Relaxed structures: Ge2S3Se

In a sheet of Ge2S3Se, a fraction x of the Se atoms was replaced by Te. Every composition used one cell of 12 atoms with 2 of these sites, and the atoms and the in-plane lattice relaxed.

A sheet of Ge2S3Se, relaxed in r2SCAN (VASP):
12
Lattice="3.4667 0 0 0 11.9749 0 0 0 16.1783" pbc="T T F"
Se 0 1.993 6.517
S 1.733 5.036 6.695
S 0 7.988 6.763
S 1.733 10.916 6.758
Ge 1.733 3.028 8.032
Ge 0 0 8.089
Ge 0 5.987 8.089
Ge 1.733 8.947 8.146
S 1.733 1.059 9.42
S 0 3.987 9.416
S 1.733 6.939 9.483
Se 0 9.982 9.661

A sheet of Ge4S6TeSe, relaxed in r2SCAN (VASP):
12
Lattice="3.4248 0 0 0 12.2682 0 0 0 16.1969" pbc="T T F"
Se 0 1.995 6.526
S 1.712 5.151 6.608
S 0 8.181 6.678
S 1.712 11.249 6.867
Ge 1.712 3.103 8.006
Ge 0 6.068 8.012
Ge 1.712 9.071 8.03
Ge 0 0.068 8.189
S 0 4.112 9.365
S 1.712 7.022 9.389
S 1.712 1.184 9.474
Te 0 10.271 10.036

A sheet of Ge4S6TeSe, relaxed in PBEsol (GPAW):
12
Lattice="3.3911 0 0 0 12.1566 0 0 0 16.1969" pbc="T T F"
Se 0 1.96 6.554
S 1.696 5.076 6.583
S 0 8.095 6.6
S 1.696 11.15 6.881
Ge 1.696 3.08 8.039
Ge 0 6.017 7.977
Ge 1.696 8.98 7.961
Ge 0 0.074 8.243
S 0 4.102 9.396
S 1.696 7 9.365
S 1.696 1.178 9.539
Te 0 10.149 10.042

A sheet of Ge2S3Te, relaxed in r2SCAN (VASP):
12
Lattice="3.4541 0 0 0 12.3651 0 0 0 16.2341" pbc="T T F"
Te 0 1.99 6.216
S 1.727 5.267 6.719
S 0 8.228 6.799
S 1.727 11.211 6.842
Ge 0 0 8.117
Ge 1.727 3.205 8.092
Ge 0 6.183 8.117
Ge 1.727 9.161 8.142
S 1.727 1.154 9.392
S 0 4.137 9.435
S 1.727 7.099 9.515
Te 0 10.375 10.018

A sheet of Ge2S3Te, relaxed in PBEsol (GPAW):
12
Lattice="3.4019 0 0 0 12.2887 0 0 0 16.2341" pbc="T T F"
Te 0 1.984 6.234
S 1.701 5.184 6.726
S 0 8.15 6.72
S 1.701 11.15 6.808
Ge 0 0 8.117
Ge 0 6.144 8.117
Ge 1.701 9.088 8.06
Ge 1.701 3.2 8.174
S 1.701 1.138 9.426
S 0 4.138 9.515
S 1.701 7.105 9.508
Te 0 10.305 10
